TaNbWMo3P6 (Amm2)

This crystal was modelled from Ta2WMo3P6 (Amm2; itself made from MoP by substitution) by replacing 50% of the Ta by Nb in an ordered pattern.

PBE: plane-wave DFT (VASP), gave the structure
MACE-MPA-0: machine-learned potential, relaxed for itself

Computing times, on virtual CPUs of a shared server
Method | k-points | One run
PBE (VASP) | 10×5×10 | 2.1 min on 8 CPUs
SCAN (VASP) | 10×5×10 | 3 min on 16 CPUs
MACE-MPA-0 | n/a | under 1 s on 1 CPU
One run is the wall time to compute the 12-atom cell from scratch, at fixed geometry with those k-points, plus any analysis of its bands, orbitals and charges, which differs between methods.

The density of states is a broadened average over interpolated bands, and can be 20% or more from the value at the Fermi level itself. The formation energy's elemental references include orthorhombic P.

Orthorhombic, Amm2 (No. 38), with a = 6.491 Å, b = 3.268 Å, c = 16.974 Å
P 4c (0.255, 0, 0.1100), 4c (0.257, 0, 0.7775), 4c (0.252, 0, 0.4460)
Mo 2b (1/2, 0, 0.9996), 2b (1/2, 0, 0.6652), 2b (1/2, 0, 0.3352)
Nb 2a (0, 0, 0.6657)
Ta 2a (0, 0, 0.3345)
W 2a (0, 0, 0.9996)

At 0 K, MACE-MPA-0 finds no imaginary vibration in a supercell of 24 atoms.

Property | PBE | MACE-MPA-0
Formation energy (eV/atom) | −0.722 | −0.698
Volume per atom (Å³) | 15.00 | 14.59
Bulk modulus (GPa) | n/a | 239
Density of states within 0.4 eV of E_F (states/eV per atom) | 0.45 | n/a

It has no band gap in PBE.